Monoclinic Cu3SbTeSe3 from first principles

Cu3SbTeSe3 was built from Cu3SbSe4 (I-42m) by replacing 25% of the Se by Te in an ordered pattern.

PBEsol: plane-wave DFT (VASP), gave the structure
PET-OMAD-S: machine-learned potential, relaxed for itself

Computing times, on virtual CPUs of a shared Intel Xeon server
Method | k-points | One run
PBEsol (VASP) | 10×10×10 | 3.5 min on 12 CPUs
PET-OMAD-S | n/a | under 1 s on 1 CPU
One run is the wall time to compute the 8-atom cell from scratch, at fixed geometry with those k-points, plus any analysis of its bands, orbitals and charges, which differs between methods.

The density of states is a broadened average over interpolated bands, and can be 20% or more from the value at the Fermi level itself.

The crystal is monoclinic (Cm). Its primitive cell in extended XYZ format, in Å:
8
Lattice="-2.8698 2.8698 5.6976 2.8604 -2.8604 5.6881 2.8732 2.8638 -5.6929" pbc="T T T"
Cu 2.798 -2.798 5.613
Cu 2.927 0.083 2.907
Cu -0.079 2.806 2.912
Te -1.547 1.547 7.245
Se 1.53 1.564 4.147
Se 1.56 -1.56 7.232
Se 1.309 1.334 -1.546
Sb 0.077 -0.077 5.642

Method | Formation energy (eV/atom) | Volume per atom (Å³) | Bulk modulus (GPa) | Density of states within 0.4 eV of E_F (states/eV per atom)
PBEsol | −0.118 | 23.39 | n/a | 0.41
PET-OMAD-S | −0.114 | 23.35 | 63 | n/a

It has no band gap in PBEsol, and the states at the Fermi level are mainly Cu d and Se p.

At 0 K, PET-OMAD-S finds no imaginary vibration in a supercell of 64 atoms. Its PBEsol energy of mixing from Cu3SbSe4 and Cu3SbTe4 in the I-42m structure is +8 meV/atom.